Relaxed structures: Ta2Nb2C3

Films of Ta2Nb2C3 with (11-20) faces were cut to different thicknesses. Each has the bulk's composition, and bare surfaces. Indices refer to the conventional cell of the ordered crystal (R3m). The in-plane lattice was held at the bulk's, and all atoms relaxed.

The (11-20) surface of Ta2Nb2C3 (R3m), 6.2 Å film, relaxed in PBEsol:
28
Lattice="10.3195 -0.0003 0 -0.938 5.3069 0 0 0 17.6669" pbc="T T F"
C 5.286 0.096 6.537
C 9.673 2.564 6.517
Nb 5.784 3.969 6.541
C 2.091 3.044 6.551
Ta 0.524 4.35 6.632
Ta 8.851 0.723 6.668
Nb 3.645 1.604 6.666
C 2.538 0.423 7.981
C 4.789 2.719 7.995
Ta 8.408 3.325 7.981
Nb 3.203 4.24 8.008
C 9.246 5.26 8.04
Nb 6.287 1.185 8.052
Ta 0.918 1.894 8.061
C 9.715 2.606 9.627
Nb 5.818 3.839 9.615
Ta 0.449 4.547 9.606
C 5.258 0.065 9.671
Ta 8.877 0.671 9.686
Nb 3.672 1.586 9.659
C 2.069 3.076 9.686
Ta 0.993 1.697 11.035
Ta 8.382 3.377 10.999
Nb 3.176 4.258 11.001
C 2.56 0.39 11.116
Nb 6.253 1.315 11.126
C 4.817 2.749 11.13
C 9.204 5.218 11.15

The (11-20) surface of Ta2Nb2C3 (R3m), 7.8 Å film, relaxed in PBEsol:
35
Lattice="10.3195 -0.0003 0 -0.938 5.3069 0 0 0 19.2226" pbc="T T F"
C 5.29 0.071 6.546
C 9.65 2.602 6.524
C 2.113 3.045 6.511
Nb 5.794 3.93 6.569
Ta 0.515 4.366 6.647
Ta 8.834 0.749 6.688
Nb 3.648 1.586 6.659
C 2.545 0.44 8.008
Nb 6.308 1.155 8.035
Ta 0.919 1.933 8.023
C 4.779 2.695 8.006
Ta 8.403 3.335 8.042
Nb 3.177 4.216 8.017
C 9.288 5.253 8.021
C 5.247 0.047 9.611
Ta 8.913 0.679 9.611
Nb 3.691 1.565 9.611
C 9.704 2.631 9.611
C 2.056 3.065 9.611
Nb 5.757 3.835 9.611
Ta 0.452 4.585 9.611
C 2.545 0.44 11.215
Nb 6.308 1.155 11.188
Ta 0.919 1.933 11.2
C 4.779 2.695 11.217
Ta 8.403 3.335 11.181
Nb 3.177 4.216 11.206
C 9.288 5.253 11.202
Ta 8.834 0.749 12.534
Nb 3.648 1.586 12.563
Ta 0.515 4.366 12.576
C 5.29 0.071 12.677
C 9.65 2.602 12.698
C 2.113 3.045 12.712
Nb 5.794 3.93 12.654
